Relaxed structures: Cu3Ge

Shear strain was applied to Cu3Ge between [001] and [100]. The strain is the decrease of the right angle between them, in hundredths of a radian. Only the atoms relaxed in the strained cells.

Cu3Ge (Pmmn), +1.2% shear strain between [001] and [100], relaxed in PBEsol (VASP):
{"group": "P2_1/m", "cell": {"a": 4.163, "b": 5.221, "c": 4.509, "beta": 90.69}, "sites": [["Cu", "2e", 0.2483, 0.75, 0.6663], ["Cu", "4f", 0.2509, 0.5014, 0.1636], ["Ge", "2e", 0.2499, 0.25, 0.673]]}

Cu3Ge (Pmmn), +2.4% shear strain between [001] and [100], relaxed in PBEsol (VASP):
{"group": "P2_1/m", "cell": {"a": 4.163, "b": 5.221, "c": 4.509, "beta": 91.38}, "sites": [["Cu", "2e", 0.2466, 0.75, 0.6665], ["Cu", "4f", 0.2517, 0.5014, 0.1637], ["Ge", "2e", 0.2498, 0.25, 0.6731]]}

Cu3Ge (Pmmn), +3.6% shear strain between [001] and [100], relaxed in PBEsol (VASP):
{"group": "P2_1/m", "cell": {"a": 4.164, "b": 5.221, "c": 4.509, "beta": 92.06}, "sites": [["Cu", "2e", 0.2451, 0.75, 0.6669], ["Cu", "4f", 0.2525, 0.5013, 0.164], ["Ge", "2e", 0.2497, 0.25, 0.6734]]}
